Zn2WMoN4 (P-6m2)

The starting structure is a calculated one from the Open Quantum Materials Database.

How was it computed?
Our DFT code relaxed the cell in r2SCAN, with our DFT code's soft PAW datasets, plane waves to 500 eV, Gaussian smearing of 0.02 eV. That geometry also served for the hybrid HSE06 (VASP). A copy was also relaxed with PBEsol (our DFT code).

Computing times, on virtual CPUs of a shared AMD EPYC server
Method | k-points | One run
r2SCAN (our DFT code) | 10×10×2 | 24 s on 1 CPU
r2SCAN (VASP) | 10×10×2 | not given
PBEsol (our DFT code) | 10×10×2 | 20 s on 1 CPU
TM (VASP) | 10×10×2 | not given
r2SCAN+SOC (our DFT code) | 10×10×2 | 52 s on 1 CPU
HSE06 (VASP) | 5×5×1 | not given
HISS (our DFT code) | 5×5×1 | 23 s on 1 CPU
HSE06 (our DFT code) | 5×5×1 | 20 s on 1 CPU
One run is the wall time to compute the 8-atom cell from scratch, at fixed geometry with those k-points, plus any analysis of its bands, orbitals and charges, which differs between methods.

Spin-orbit coupling is left out of the properties listed below, though the crystal holds W.

Where are the atoms?
The crystal is hexagonal (P-6m2). Its primitive cell in extended XYZ format, in Å:
8
Lattice="2.9042 0 0 -1.4521 2.5151 0 0 0 10.7309" pbc="T T T"
N 0 1.677 4.075
N 0 1.677 6.656
N 1.452 0.838 1.298
N 1.452 0.838 9.433
Zn 0 0 2.694
Zn 0 0 8.037
Mo 1.452 0.838 5.365
W 0 1.677 0

Zn has 6 N at 2.17 to 2.18 Å; Mo has 6 N at 2.12 Å; W has 6 N at 2.12 Å.

What does the calculation predict?
Property | Method and value
Band gap (eV) | r2SCAN gives 0.45, HSE06 gives 0.93, PBEsol gives 0.22
Formation energy (eV/atom) | r2SCAN gives −0.414, PBEsol gives −0.408
Volume per atom (Å³) | r2SCAN gives 9.80, PBEsol gives 9.69
Bulk modulus (GPa) | PBEsol gives 281
Harmonic-mean electron mass (m_e) | r2SCAN gives 0.502
Harmonic-mean hole mass (m_e) | r2SCAN gives 0.73

In r2SCAN the gap is indirect; the valence edge is mainly N p, W d and Mo d; the conduction edge is mainly Mo d, Zn s and W d. The hybrid HISS in our DFT code disagrees on the band gap, giving 1.20 eV.

What is known of its stability?
At 0 K, PBEsol finds no imaginary vibration at the zone centre.